Relaxed structures: Co2Au3In3

A uniaxial stress strained Co2Au3In3 along [0001]. Positive strain is tensile. Indices refer to the conventional cell of the ordered crystal (P3m1). The atoms and the rest of the lattice relaxed, so that the only stress is the imposed one.

Co2Au3In3 (P3m1), spin-polarized, relaxed in rVV10 (VASP):
{"group": "P3m1", "cell": {"a": 3.926, "c": 12.943}, "sites": [["Au", "1a", 0, 0, 0.5406], ["Au", "1a", 0, 0, 0.9628], ["Au", "1b", "1/3", "2/3", 0.0937], ["Co", "1a", 0, 0, 0.7721], ["Co", "1c", "2/3", "1/3", 0.8279], ["In", "1a", 0, 0, 0.2246], ["In", "1b", "1/3", "2/3", 0.6752], ["In", "1c", "2/3", "1/3", 0.4032]]}

Co2Au3In3 (P3m1), spin-polarized, relaxed in LDA (our DFT code):
{"group": "P3m1", "cell": {"a": 3.74, "c": 12.506}, "sites": [["Au", "1a", 0, 0, 0.5384], ["Au", "1a", 0, 0, 0.964], ["Au", "1b", "1/3", "2/3", 0.0939], ["Co", "1a", 0, 0, 0.7731], ["Co", "1c", "2/3", "1/3", 0.8307], ["In", "1a", 0, 0, 0.226], ["In", "1b", "1/3", "2/3", 0.673], ["In", "1c", "2/3", "1/3", 0.401]]}

Co2Au3In3 (P3m1), -3% uniaxial strain along [0001], spin-polarized, relaxed in rVV10 (VASP):
{"group": "P3m1", "cell": {"a": 3.983, "c": 12.557}, "sites": [["Au", "1a", 0, 0, 0.5397], ["Au", "1a", 0, 0, 0.965], ["Au", "1b", "1/3", "2/3", 0.0955], ["Co", "1a", 0, 0, 0.7697], ["Co", "1c", "2/3", "1/3", 0.8264], ["In", "1a", 0, 0, 0.225], ["In", "1b", "1/3", "2/3", 0.6755], ["In", "1c", "2/3", "1/3", 0.4032]]}

Co2Au3In3 (P3m1), -3% uniaxial strain along [0001], spin-polarized, relaxed in LDA (our DFT code):
{"group": "P3m1", "cell": {"a": 3.797, "c": 12.13}, "sites": [["Au", "1a", 0, 0, 0.5377], ["Au", "1a", 0, 0, 0.9661], ["Au", "1b", "1/3", "2/3", 0.0956], ["Co", "1a", 0, 0, 0.7706], ["Co", "1c", "2/3", "1/3", 0.8293], ["In", "1a", 0, 0, 0.2268], ["In", "1b", "1/3", "2/3", 0.6731], ["In", "1c", "2/3", "1/3", 0.4009]]}

Co2Au3In3 (P3m1), -1.5% uniaxial strain along [0001], spin-polarized, relaxed in rVV10 (VASP):
{"group": "P3m1", "cell": {"a": 3.954, "c": 12.751}, "sites": [["Au", "1a", 0, 0, 0.5402], ["Au", "1a", 0, 0, 0.9639], ["Au", "1b", "1/3", "2/3", 0.0946], ["Co", "1a", 0, 0, 0.7709], ["Co", "1c", "2/3", "1/3", 0.8271], ["In", "1a", 0, 0, 0.2248], ["In", "1b", "1/3", "2/3", 0.6753], ["In", "1c", "2/3", "1/3", 0.4032]]}

Co2Au3In3 (P3m1), -1.5% uniaxial strain along [0001], spin-polarized, relaxed in LDA (our DFT code):
{"group": "P3m1", "cell": {"a": 3.769, "c": 12.318}, "sites": [["Au", "1a", 0, 0, 0.5381], ["Au", "1a", 0, 0, 0.965], ["Au", "1b", "1/3", "2/3", 0.0947], ["Co", "1a", 0, 0, 0.7719], ["Co", "1c", "2/3", "1/3", 0.83], ["In", "1a", 0, 0, 0.2264], ["In", "1b", "1/3", "2/3", 0.673], ["In", "1c", "2/3", "1/3", 0.4009]]}

Co2Au3In3 (P3m1), +1.5% uniaxial strain along [0001], spin-polarized, relaxed in rVV10 (VASP):
{"group": "P3m1", "cell": {"a": 3.895, "c": 13.14}, "sites": [["Au", "1a", 0, 0, 0.5404], ["Au", "1a", 0, 0, 0.962], ["Au", "1b", "1/3", "2/3", 0.0931], ["Co", "1a", 0, 0, 0.7734], ["Co", "1c", "2/3", "1/3", 0.8289], ["In", "1a", 0, 0, 0.2245], ["In", "1b", "1/3", "2/3", 0.6748], ["In", "1c", "2/3", "1/3", 0.403]]}

Co2Au3In3 (P3m1), +1.5% uniaxial strain along [0001], spin-polarized, relaxed in LDA (our DFT code):
{"group": "P3m1", "cell": {"a": 3.71, "c": 12.693}, "sites": [["Au", "1a", 0, 0, 0.5383], ["Au", "1a", 0, 0, 0.9631], ["Au", "1b", "1/3", "2/3", 0.0933], ["Co", "1a", 0, 0, 0.7744], ["Co", "1c", "2/3", "1/3", 0.8314], ["In", "1a", 0, 0, 0.2256], ["In", "1b", "1/3", "2/3", 0.673], ["In", "1c", "2/3", "1/3", 0.4009]]}

Co2Au3In3 (P3m1), +3% uniaxial strain along [0001], spin-polarized, relaxed in rVV10 (VASP):
{"group": "P3m1", "cell": {"a": 3.864, "c": 13.334}, "sites": [["Au", "1a", 0, 0, 0.5401], ["Au", "1a", 0, 0, 0.9612], ["Au", "1b", "1/3", "2/3", 0.0925], ["Co", "1a", 0, 0, 0.7747], ["Co", "1c", "2/3", "1/3", 0.83], ["In", "1a", 0, 0, 0.2242], ["In", "1b", "1/3", "2/3", 0.6745], ["In", "1c", "2/3", "1/3", 0.4027]]}

Co2Au3In3 (P3m1), +3% uniaxial strain along [0001], spin-polarized, relaxed in LDA (our DFT code):
{"group": "P3m1", "cell": {"a": 3.68, "c": 12.881}, "sites": [["Au", "1a", 0, 0, 0.5381], ["Au", "1a", 0, 0, 0.9623], ["Au", "1b", "1/3", "2/3", 0.0927], ["Co", "1a", 0, 0, 0.7756], ["Co", "1c", "2/3", "1/3", 0.8323], ["In", "1a", 0, 0, 0.2253], ["In", "1b", "1/3", "2/3", 0.6728], ["In", "1c", "2/3", "1/3", 0.4008]]}

Co2Au3In3 (P3m1), +3% uniaxial strain along [0001], other dimensions held, spin-polarized, relaxed in rVV10 (VASP):
{"group": "P3m1", "cell": {"a": 3.925, "c": 13.334}, "sites": [["Au", "1a", 0, 0, 0.5427], ["Au", "1a", 0, 0, 0.9605], ["Au", "1b", "1/3", "2/3", 0.0909], ["Co", "1a", 0, 0, 0.7739], ["Co", "1c", "2/3", "1/3", 0.8279], ["In", "1a", 0, 0, 0.2215], ["In", "1b", "1/3", "2/3", 0.6765], ["In", "1c", "2/3", "1/3", 0.406]]}

Co2Au3In3 (P3m1), +3% uniaxial strain along [0001], other dimensions held, spin-polarized, relaxed in LDA (our DFT code):
{"group": "P3m1", "cell": {"a": 3.74, "c": 12.881}, "sites": [["Au", "1a", 0, 0, 0.5407], ["Au", "1a", 0, 0, 0.9619], ["Au", "1b", "1/3", "2/3", 0.0909], ["Co", "1a", 0, 0, 0.7749], ["Co", "1c", "2/3", "1/3", 0.8308], ["In", "1a", 0, 0, 0.2225], ["In", "1b", "1/3", "2/3", 0.6746], ["In", "1c", "2/3", "1/3", 0.4036]]}
